Relaxed structures: Ga2Al3Sb5

Biaxial strain was applied to Ga2Al3Sb5 in the (001) plane. Positive strain is tensile. Indices refer to the conventional cell of the ordered crystal (Cm). On the cubic axes of the simpler crystal in which Al and Ga aren't told apart, (001) is of the type {311}. The atoms and the rest of the lattice relaxed, so that the only stress is the imposed one.

Ga2Al3Sb5 (Cm), relaxed in PBE (VASP):
{"group": "Cm", "cell": {"a": 14.598, "b": 4.408, "c": 10.778, "beta": 119.57}, "sites": [["Al", "2a", 0.0999, 0.5, 0.4002], ["Al", "2a", 0.2998, 0.5, 0.1996], ["Al", "2a", 0.4003, 0, 0.6008], ["Ga", "2a", 0.2003, 0, 0.8003], ["Ga", "2a", 0.4999, 0.5, 0.9997], ["Sb", "2a", 0.0004, 0, 0.7504], ["Sb", "2a", 0.0996, 0.5, 0.1496], ["Sb", "2a", 0.1999, 0, 0.5501], ["Sb", "2a", 0.3001, 0.5, 0.9495], ["Sb", "2a", 0.3997, 0, 0.3499]]}

Ga2Al3Sb5 (Cm), -1.5% biaxial strain in the (001) plane, relaxed in PBE (VASP):
{"group": "Cm", "cell": {"a": 14.38, "b": 4.342, "c": 10.796, "beta": 118.6}, "sites": [["Al", "2a", 0.1002, 0.5, 0.3997], ["Al", "2a", 0.3, 0.5, 0.1991], ["Al", "2a", 0.4008, 0, 0.6005], ["Ga", "2a", 0.0001, 0, 0.9993], ["Ga", "2a", 0.2006, 0, 0.7999], ["Sb", "2a", 0.0003, 0, 0.7511], ["Sb", "2a", 0.0992, 0.5, 0.1497], ["Sb", "2a", 0.1998, 0, 0.5507], ["Sb", "2a", 0.2997, 0.5, 0.9497], ["Sb", "2a", 0.3994, 0, 0.3503]]}

Ga2Al3Sb5 (Cm), -3% biaxial strain in the (001) plane, relaxed in PBE (VASP):
{"group": "Cm", "cell": {"a": 14.161, "b": 4.276, "c": 10.823, "beta": 117.64}, "sites": [["Al", "2a", 0.1006, 0.5, 0.3993], ["Al", "2a", 0.3004, 0.5, 0.1985], ["Al", "2a", 0.4012, 0, 0.6002], ["Ga", "2a", 0.0003, 0, 0.9989], ["Ga", "2a", 0.2009, 0, 0.7994], ["Sb", "2a", 0.0001, 0, 0.7518], ["Sb", "2a", 0.0988, 0.5, 0.15], ["Sb", "2a", 0.1995, 0, 0.5512], ["Sb", "2a", 0.2993, 0.5, 0.9499], ["Sb", "2a", 0.3989, 0, 0.3508]]}

Ga2Al3Sb5 (Cm), -4.5% biaxial strain in the (001) plane, relaxed in PBE (VASP):
{"group": "Cm", "cell": {"a": 13.942, "b": 4.21, "c": 10.857, "beta": 116.66}, "sites": [["Al", "2a", 0.101, 0.5, 0.3988], ["Al", "2a", 0.3008, 0.5, 0.1979], ["Al", "2a", 0.4018, 0, 0.5999], ["Ga", "2a", 0.0006, 0, 0.9986], ["Ga", "2a", 0.2012, 0, 0.7987], ["Sb", "2a", 0.0983, 0.5, 0.1503], ["Sb", "2a", 0.1992, 0, 0.5518], ["Sb", "2a", 0.2987, 0.5, 0.9501], ["Sb", "2a", 0.3985, 0, 0.3513], ["Sb", "2a", 0.4998, 0.5, 0.7526]]}

Ga2Al3Sb5 (Cm), -4.5% biaxial strain in the (001) plane, other dimensions held, relaxed in PBE (VASP):
{"group": "Cm", "cell": {"a": 13.941, "b": 4.21, "c": 10.662, "beta": 118.45}, "sites": [["Al", "2a", 0.1005, 0.5, 0.3988], ["Al", "2a", 0.3004, 0.5, 0.1978], ["Al", "2a", 0.4012, 0, 0.6], ["Ga", "2a", 0.0005, 0, 0.9986], ["Ga", "2a", 0.2009, 0, 0.7991], ["Sb", "2a", 0.0002, 0, 0.7524], ["Sb", "2a", 0.0987, 0.5, 0.1503], ["Sb", "2a", 0.1994, 0, 0.5518], ["Sb", "2a", 0.2994, 0.5, 0.95], ["Sb", "2a", 0.3988, 0, 0.3512]]}
